Relaxed structures: InGaSSe

In InGaSSe, every In atom was replaced by Cu, Ag or Tl. Each began in the structure of InGaSSe, and the atoms and the lattice relaxed within its symmetry.

InGaSSe (P3m1), relaxed in PBE+D3(BJ) (GPAW):
{"group": "P3m1", "cell": {"a": 3.811, "c": 15.991}, "sites": [["Ga", "1a", 0, 0, 0.0851], ["Ga", "1c", "2/3", "1/3", 0.5856], ["In", "1a", 0, 0, 0.9219], ["In", "1c", "2/3", "1/3", 0.4216], ["S", "1a", 0, 0, 0.3451], ["S", "1a", 0, 0, 0.6483], ["Se", "1b", "1/3", "2/3", 0.1584], ["Se", "1b", "1/3", "2/3", 0.834]]}

CuGaSSe (P3m1), unstable to distortion according to a learned potential, relaxed in PBE+D3(BJ) (GPAW):
{"group": "P3m1", "cell": {"a": 3.781, "c": 13.707}, "sites": [["Cu", "1a", 0, 0, 0.9031], ["Cu", "1c", "2/3", "1/3", 0.3948], ["Ga", "1a", 0, 0, 0.0779], ["Ga", "1c", "2/3", "1/3", 0.5716], ["S", "1a", 0, 0, 0.3807], ["S", "1a", 0, 0, 0.6469], ["Se", "1b", "1/3", "2/3", 0.1646], ["Se", "1b", "1/3", "2/3", 0.8604]]}

TlGaSSe (P3m1), relaxed in PBE+D3(BJ) (GPAW):
{"group": "P3m1", "cell": {"a": 3.858, "c": 15.873}, "sites": [["Ga", "1a", 0, 0, 0.0879], ["Ga", "1c", "2/3", "1/3", 0.5891], ["S", "1a", 0, 0, 0.3399], ["S", "1a", 0, 0, 0.6493], ["Se", "1b", "1/3", "2/3", 0.1592], ["Se", "1b", "1/3", "2/3", 0.8286], ["Tl", "1a", 0, 0, 0.9228], ["Tl", "1c", "2/3", "1/3", 0.4232]]}

AgGaSSe (P3m1), held on the lattice of InGaSSe, relaxed in PBE+D3(BJ) (GPAW):
{"group": "P3m1", "cell": {"a": 3.811, "c": 15.989}, "sites": [["Ag", "1a", 0, 0, 0.925], ["Ag", "1c", "2/3", "1/3", 0.4131], ["Ga", "1a", 0, 0, 0.0842], ["Ga", "1c", "2/3", "1/3", 0.5725], ["S", "1a", 0, 0, 0.3624], ["S", "1a", 0, 0, 0.6366], ["Se", "1b", "1/3", "2/3", 0.1585], ["Se", "1b", "1/3", "2/3", 0.8478]]}
